Relaxed structures: Sn2Ge2SSe7

In Sn2Ge2SSe7, one Se atom in 14 (site 6 of 7) was replaced by Cl, As or Sb. All runs used one cell of 24 atoms, in which the atoms and the lattice relaxed.

Sn2Ge2SSe7 (P1), relaxed in r2SCAN+D3(BJ):
24
Lattice="-1.5637 3.6903 6.2127 1.5631 3.6886 -6.2118 -12.7164 1.8455 -0.0127" pbc="T T T"
Sn -11.155 5.534 -6.205
Se -0.464 3.689 -4.432
Se -3.928 3.689 -3.16
Ge 0.757 1.844 -3.088
Ge 0.757 5.534 -3.088
Se -7.151 5.534 -2.91
Se -10.724 5.535 -1.779
Ge -5.947 3.69 -1.561
Se -1.232 1.845 -1.477
Se -1.232 5.534 -1.477
S -4.848 1.845 -0.27
S -4.848 5.534 -0.269
Se -7.94 3.69 0.033
Sn -12.719 5.535 0.007
Se -7.94 7.379 0.034
Sn -6.699 1.845 1.523
Se -11.497 3.691 1.512
Sn -6.699 5.535 1.523
Se -11.498 7.38 1.512
Se -2.028 3.69 1.78
Se -5.492 3.69 3.052
Se -8.714 5.535 3.302
Se -12.287 5.536 4.433
Ge -7.51 3.69 4.651

Sn2Ge2SSe7 (P1), relaxed in rVV10:
24
Lattice="-1.5943 3.8085 6.4019 1.5921 3.8053 -6.4006 -12.2975 1.907 0.1536" pbc="T T T"
Sn -10.694 5.713 -6.216
Se -0.495 3.805 -4.58
Ge 0.745 1.903 -3.175
Se -3.654 3.807 -3.196
Ge 0.744 5.71 -3.174
Se -6.954 5.711 -2.925
Se -10.268 5.713 -1.67
Se -1.272 1.903 -1.487
Ge -5.722 3.808 -1.53
Se -1.273 5.71 -1.486
S -4.599 1.905 -0.187
S -4.6 5.712 -0.186
Se -7.774 3.809 0.118
Se -7.775 7.615 0.119
Sn -12.287 5.714 0.185
Sn -6.491 1.905 1.638
Sn -6.492 5.712 1.639
Se -11.04 3.811 1.731
Se -11.041 7.618 1.732
Se -2.088 3.807 1.822
Se -5.247 3.809 3.206
Se -8.548 5.713 3.476
Se -11.861 5.715 4.732
Ge -7.315 3.81 4.871

Cl substituting for Se (site 6 of 7) in Sn2Ge2SSe7 (P1), 1 in 14, relaxed in r2SCAN+D3(BJ):
24
Lattice="-1.6419 3.6851 6.2415 1.6409 3.685 -6.2417 -12.8297 1.8441 0.1036" pbc="T T T"
Se -0.376 3.687 -4.535
Cl -3.814 3.686 -3.328
Se -7.146 5.443 -2.828
Se -10.789 5.537 -1.714
Se -1.188 1.847 -1.546
Se -1.198 5.521 -1.548
Ge -5.983 7.372 -1.45
Ge -6.257 3.687 -1.243
S -4.935 1.988 -0.159
S -4.936 5.385 -0.158
Sn -12.805 5.529 0.071
Se -8.193 3.687 0.225
Se -8.002 7.371 0.223
Sn -6.786 1.876 1.637
Se -11.599 3.684 1.596
Sn -6.787 5.497 1.637
Se -11.603 7.373 1.581
Se -2.017 3.68 1.724
Ge -0.824 1.843 3.08
Se -5.532 3.688 3.135
Ge -0.814 5.525 3.071
Se -8.789 5.615 3.413
Se -12.428 5.52 4.536
Sn -14.451 5.527 6.307

Cl substituting for Se (site 6 of 7) in Sn2Ge2SSe7 (P1), 1 in 14, relaxed in rVV10:
24
Lattice="-1.6757 3.7868 6.417 1.6769 3.7882 -6.4174 -12.5215 1.8915 0.2591" pbc="T T T"
Se -0.397 3.791 -4.689
Cl -3.642 3.786 -3.31
Se -7.01 5.599 -2.833
Se -1.215 1.902 -1.57
Se -10.431 5.703 -1.624
Se -1.238 5.67 -1.564
Ge -5.81 7.575 -1.416
Ge -6.071 3.787 -1.215
S -4.733 2.025 -0.077
S -4.734 5.548 -0.074
Sn -12.476 5.678 0.233
Se -8.071 3.788 0.293
Se -7.884 7.574 0.303
Sn -6.644 1.932 1.751
Se -11.249 3.781 1.804
Se -2.076 3.783 1.759
Sn -6.645 5.643 1.751
Se -11.251 7.576 1.772
Ge -0.84 5.677 3.149
Ge -0.876 1.895 3.166
Se -5.344 3.791 3.299
Se -8.688 5.761 3.584
Se -12.104 5.653 4.807
Sn -14.165 5.676 6.639

Cl substituting for Se (site 6 of 7) in Sn2Ge2SSe7 (P1), 1 in 14, relaxed in HSE06+D3(BJ):
24
Lattice="-1.5927 3.638 6.1676 1.5921 3.64 -6.1689 -12.3094 1.8203 0.1382" pbc="T T T"
Se -0.412 3.638 -4.458
Cl -3.676 3.637 -3.2
Se -6.892 5.434 -2.802
Se -10.3 5.47 -1.651
Se -1.191 1.833 -1.509
Se -1.203 5.453 -1.505
Ge -5.706 7.275 -1.419
Ge -5.939 3.637 -1.294
S -4.662 1.858 -0.136
S -4.66 5.414 -0.138
Sn -12.279 5.463 0.128
Se -7.887 3.636 0.19
Se -7.722 7.274 0.193
Sn -6.524 1.857 1.602
Se -11.085 3.64 1.639
Sn -6.523 5.415 1.601
Se -11.081 7.285 1.627
Se -2.004 3.646 1.717
Ge -0.818 1.821 3.057
Se -5.27 3.637 3.108
Ge -0.8 5.461 3.054
Se -8.486 5.477 3.367
Se -11.898 5.454 4.521
Sn -13.885 5.461 6.289
